Relaxed structures: SrPt2

One point defect at a time was put into SrPt2: Sr vacancy; H interstitial. The perfect cell has 24 atoms. Its lattice was held, and the atoms relaxed.

A neutral Sr vacancy in SrPt2 (Fd-3m), 24-atom cell, relaxed in r2SCAN (VASP):
{"group": "P-43m", "cell": {"a": 7.828}, "sites": [["Pt", "4e", 0.1231, 0.1231, 0.1231], ["Pt", "12i", 0.12, 0.371, 0.371], ["Sr", "3d", 0, 0, 0.5], ["Sr", "4e", 0.2752, 0.2752, 0.7248]]}

A neutral Sr vacancy in SrPt2 (Fd-3m), 24-atom cell, relaxed in PBE (VASP):
{"group": "P-43m", "cell": {"a": 7.881}, "sites": [["Pt", "4e", 0.123, 0.123, 0.123], ["Pt", "12i", 0.1198, 0.3708, 0.3708], ["Sr", "3d", 0, 0, 0.5], ["Sr", "4e", 0.2754, 0.2754, 0.7246]]}

A neutral H interstitial in SrPt2 (Fd-3m), 24-atom cell, relaxed in r2SCAN (VASP):
25
Lattice="0 0 -7.8275 0 -7.8275 0 -7.8275 0 0" pbc="T T T"
Pt -2.947 -6.865 -6.865
Pt -0.999 -4.905 -6.865
Pt -6.879 -2.937 -6.895
Pt -4.886 -0.983 -6.89
Sr -5.888 -5.874 -5.874
Sr -1.963 -1.954 -5.919
Pt -4.89 -2.865 -5.009
Pt -0.999 -6.865 -4.905
Pt -2.943 -4.909 -4.909
Pt -6.879 -0.978 -4.936
H -5.626 -3.939 -3.939
Sr -0.129 -3.936 -3.936
Sr -3.917 -0.023 -3.936
Pt -2.944 -2.964 -2.964
Pt -0.999 -1.008 -2.968
Pt -6.879 -6.895 -2.937
Pt -4.89 -5.009 -2.865
Sr -1.963 -5.919 -1.954
Sr -5.888 -1.999 -1.999
Pt -4.886 -6.89 -0.983
Pt -6.879 -4.936 -0.978
Pt -0.999 -2.968 -1.008
Pt -2.948 -1.008 -1.008
Sr -3.917 -3.936 -0.023
Sr -7.825 -0.023 -0.023

A neutral H interstitial in SrPt2 (Fd-3m), 24-atom cell, relaxed in PBE (VASP):
25
Lattice="0 0 -7.8805 0 -7.8805 0 -7.8805 0 0" pbc="T T T"
Pt -2.968 -6.912 -6.912
Pt -1.006 -4.939 -6.912
Pt -6.926 -2.958 -6.941
Pt -4.92 -0.99 -6.936
Sr -1.977 -1.968 -5.958
Sr -5.928 -5.915 -5.915
Pt -4.922 -2.885 -5.042
Pt -6.926 -0.985 -4.968
Pt -1.006 -6.912 -4.939
Pt -2.964 -4.943 -4.943
H -5.662 -3.966 -3.966
Sr -0.128 -3.963 -3.963
Sr -3.944 -0.023 -3.963
Pt -6.926 -6.941 -2.958
Pt -2.964 -2.983 -2.983
Pt -1.006 -1.014 -2.988
Pt -4.922 -5.042 -2.885
Sr -1.977 -5.958 -1.968
Sr -5.928 -2.011 -2.011
Pt -4.92 -6.936 -0.99
Pt -6.926 -4.968 -0.985
Pt -1.006 -2.988 -1.014
Pt -2.968 -1.014 -1.014
Sr -3.944 -3.963 -0.023
Sr 0.001 -0.023 -0.023
